Crystal record: TiAu6Pb (C2/m)

This crystal was derived from TiAu6In (C2/m) by replacing In by Pb.

Method
The geometry is from r2SCAN (VASP, 450 eV cutoff) under symmetry constraints. Values from PBEsol (GPAW), the machine-learned potential PET-OMAD-S and optPBE-vdW (VASP) follow a separate relaxation.

Computing times, on virtual CPUs of a shared AMD EPYC server
Method | k-points | One run
r2SCAN (VASP) | 10×10×5 | not given
r2SCAN (GPAW) | 10×10×5 | 15 min on 8 CPUs
PBEsol (GPAW) | 10×10×5 | 4.5 min on 8 CPUs
optPBE-vdW (VASP) | 10×10×5 | not given
PET-OMAD-S | n/a | under 1 s on 1 CPU
One run is the wall time to compute the 8-atom cell from scratch, at fixed geometry with those k-points, plus any analysis of its bands, orbitals and charges, which differs between methods.

optPBE-vdW is a nonlocal van der Waals functional whose exchange was fitted to molecular dimers. The density of states is a broadened average over interpolated bands, and can be 20% or more from the value at the Fermi level itself.

Structure
Monoclinic, C2/m (No. 12), with a = 8.998 Å, b = 3.917 Å, c = 9.421 Å, β = 112.1°
Ti 2a (0, 0, 0)
Pb 2c (0, 0, 1/2)
Au 4i (0.232, 0, 0.332), 4i (0.742, 0, 0.105), 4i (0.492, 0, 0.217)

Properties
Property | r2SCAN | PBEsol | PET-OMAD-S | optPBE-vdW
Formation energy (eV/atom) | −0.158 | −0.157 | −0.148 | −0.158
Volume per atom (Å³) | 19.23 | 18.53 | 18.50 | 19.98
Bulk modulus (GPa) | n/a | n/a | 92 | n/a
Density of states at E_F (states/eV per atom) | 0.43 | 0.45 | n/a | 0.49

It has no band gap in r2SCAN, and the states at the Fermi level are mainly Ti d and Au d.

Stability
At 0 K, PET-OMAD-S finds no imaginary vibration in a supercell of 32 atoms.